Ag4CrF7 (F-43m)

The starting structure is that of Li4VF7 (F-43m), with V replaced by Cr, and Li replaced by Ag.

Method
VASP relaxed the atoms and the lattice in PBE+U, with PBE PAW potentials (F, Cr_pv, Ag), a 520 eV cutoff, Gaussian smearing of 0.05 eV, U = 3.7 eV on Cr d and 4×4×4 k-points along the computed cell's own vectors. r2SCAN was run once at that geometry, with no U, from the same starting spins. Its potential for Cr has the 3p shell in the core. The spins are collinear and spin–orbit coupling is left out, so no moment has an orbital part. An atom's moment is the part within a sphere round it, so the atoms' moments needn't add up to the cell's. In a test, such moments on V to Ni lay typically 0.2 to 0.4 μB from measured ordered moments. In a test, a search of spin orders like the one below ended with antiparallel spins for three in four known antiferromagnets, and with parallel ones for seven in eight ferromagnets.

Computing times, on virtual CPUs of a shared server
Method | k-points | Work | Runs | Total CPU time
PBE+U (VASP) | 4×4×4 | 1 cell of 12 atoms, relaxed | 6 | 7.1 h
r2SCAN (VASP) | 4×4×4 | 1 cell of 12 atoms, fixed geometry | 1 | 33 min
A total includes any relaxation, mostly from another method's geometry, and further runs for band edges, spin states, other properties or references, whose cells and meshes can differ.

A machine-learned potential finds that the relaxed structure, once disturbed, distorts and gains about 14 meV per atom or more. The PBE+U formation energy is against the pure elements, each relaxed by the same method but with no U on Cr. It includes the fitted corrections of Wang et al. (2021) that the Materials Project uses: −0.462 eV for each F and −1.999 eV for each Cr. In a test on known compounds, such values lay typically 0.05 eV per atom from measured enthalpies, and over 0.18 in one case of ten. It doesn't show whether the crystal is stable against other compounds.

Results
Net spin moment of the 12-atom cell: PBE+U gives 3.00 μB, r2SCAN gives 3.00 μB
Formation energy: PBE+U gives −1.797 eV/atom
Volume: PBE+U gives 18.78 Å³ per atom

In PBE+U the state given has parallel spins, and a gap at the computed k-points. Its spins started with sizes of 4 μB on Cr. The crystal was first relaxed from a start with parallel spins, and two other patterns of signs were then tried at that geometry. The first state is the one given. The nearest other had antiparallel spins that cancel, and lay within 1 meV per atom of Cr of it, above or below. So small a difference leaves the true order open. The relaxation kept the symmetry of the atoms and their starting spins. Any distortions of under 0.02 Å were then averaged out.

Structure
The crystal is cubic (F-43m). Its 12-atom cell in fractional coordinates:
a, b, c = 6.831, 6.831, 6.831 Å; α, β, γ = 60°, 60°, 60°
F 0.7027 0.2973 0.2973
F 0.2973 0.7027 0.2973
F 0.2973 0.2973 0.7027
F 0.2973 0.7027 0.7027
F 0.25 0.25 0.25
F 0.7027 0.7027 0.2973
F 0.7027 0.2973 0.7027
Cr 0.5 0.5 0.5
Ag 0.1097 0.1097 0.1097
Ag 0.6708 0.1097 0.1097
Ag 0.1097 0.6708 0.1097
Ag 0.1097 0.1097 0.6708

Spin moments in μB, in the same order of atoms:
PBE+U: 0.00 0.00 0.00 0.00 0.00 0.00 0.00 2.92 0.00 0.00 0.00 0.00
r2SCAN: 0.01 0.01 0.01 0.01 0.00 0.01 0.01 2.88 0.00 0.00 0.00 0.00